Relaxed structures: KMgBi

One point defect at a time was put into KMgBi: Mg vacancy; Bi vacancy; O interstitial. The perfect cell has 24 atoms. Its lattice was held, and the atoms relaxed.

A neutral Mg vacancy in KMgBi (P4/nmm), 24-atom cell, spin-polarized, relaxed in r2SCAN (VASP):
{"group": "I-4m2", "cell": {"a": 9.793, "c": 16.777}, "sites": [["Bi", "8i", 0, 0.248, 0.3954], ["Bi", "8i", 0, 0.2539, 0.9021], ["K", "8i", 0, 0.2436, 0.1686], ["K", "8i", 0, 0.2499, 0.6769], ["Mg", "2b", 0, 0, 0.5], ["Mg", "4f", 0, 0.5, 0.0032], ["Mg", "8g", 0.2484, 0.2484, 0.5]]}

A neutral Mg vacancy in KMgBi (P4/nmm), 24-atom cell, spin-polarized, relaxed in PBE (VASP) (doubtful):
{"group": "I-4m2", "cell": {"a": 9.871, "c": 16.977}, "sites": [["Bi", "8i", 0, 0.2475, 0.3944], ["Bi", "8i", 0, 0.2535, 0.9031], ["K", "8i", 0, 0.2436, 0.1673], ["K", "8i", 0, 0.251, 0.6766], ["Mg", "2b", 0, 0, 0.5], ["Mg", "4f", 0, 0.5, 0.0038], ["Mg", "8g", 0.2472, 0.2472, 0.5]]}

A neutral Bi vacancy in KMgBi (P4/nmm), 24-atom cell, relaxed in r2SCAN (VASP):
{"group": "I4mm", "cell": {"a": 9.793, "c": 16.777}, "sites": [["Bi", "2a", 0, 0, 0.1498], ["Bi", "4b", 0, 0.5, 0.1478], ["Bi", "8c", 0.2498, 0.2498, 0.3526], ["K", "2a", 0, 0, 0.4237], ["K", "2a", 0, 0, 0.9248], ["K", "4b", 0, 0.5, 0.4238], ["K", "8c", 0.2458, 0.2458, 0.0758], ["Mg", "8d", 0, 0.2394, 0.7485], ["Mg", "8d", 0, 0.2519, 0.251]]}

A neutral Bi vacancy in KMgBi (P4/nmm), 24-atom cell, relaxed in PBE (VASP):
{"group": "I4mm", "cell": {"a": 9.871, "c": 16.977}, "sites": [["Bi", "2a", 0, 0, 0.1486], ["Bi", "4b", 0, 0.5, 0.1472], ["Bi", "8c", 0.2495, 0.2495, 0.3529], ["K", "2a", 0, 0, 0.4218], ["K", "2a", 0, 0, 0.9244], ["K", "4b", 0, 0.5, 0.4231], ["K", "8c", 0.2471, 0.2471, 0.0768], ["Mg", "8d", 0, 0.2405, 0.7492], ["Mg", "8d", 0, 0.2515, 0.2505]]}

A neutral O interstitial in KMgBi (P4/nmm), 24-atom cell, relaxed in r2SCAN (VASP):
25
Lattice="0 9.7935 0 -9.7935 0 0 4.8967 4.8967 8.3885" pbc="T T T"
Mg -2.421 2.409 0.002
Mg -9.75 4.874 0.002
Mg -4.686 4.818 0.054
Mg -2.365 7.138 0.054
Bi -7.219 4.942 1.606
Bi -2.49 9.671 1.606
Bi -7.339 9.791 1.659
Bi -2.287 4.739 1.879
K 0.089 2.363 2.794
K -4.865 2.387 2.923
K -4.895 7.347 2.906
K 0.066 7.318 2.923
K 2.478 4.946 5.4
K -2.549 5.001 5.43
K -2.493 9.768 5.4
K 2.347 9.899 5.509
Bi -0.223 12.469 6.36
Bi 0.023 7.379 6.627
Bi -4.927 12.223 6.627
Bi -4.906 7.358 6.659
O 1.085 11.16 7.521
Mg -0.025 4.945 8.295
Mg -2.411 7.364 8.333
Mg -2.492 12.27 8.295
Mg -4.912 14.657 8.333

A neutral O interstitial in KMgBi (P4/nmm), 24-atom cell, relaxed in PBE (VASP):
25
Lattice="0 9.8708 0 -9.8708 0 0 4.9354 4.9354 8.4884" pbc="T T T"
Mg -2.447 2.428 0.003
Mg -9.826 4.919 0.003
Mg -4.732 4.853 0.044
Mg -2.381 7.204 0.044
Bi -7.276 4.978 1.634
Bi -2.507 9.747 1.634
Bi -7.399 9.87 1.694
Bi -2.308 4.779 1.901
K 0.085 2.387 2.827
K -4.903 2.408 2.94
K -4.932 7.404 2.921
K 0.064 7.375 2.94
K 2.492 4.981 5.487
K -2.587 5.059 5.497
K -2.51 9.851 5.487
K 2.386 9.956 5.581
Bi -0.222 12.565 6.447
Bi -4.95 7.422 6.732
Bi 0.015 7.428 6.696
Bi -4.957 12.328 6.696
O 1.112 11.23 7.597
Mg -4.946 4.906 8.435
Mg -0.027 4.979 8.398
Mg -2.435 7.418 8.435
Mg -2.507 12.369 8.398
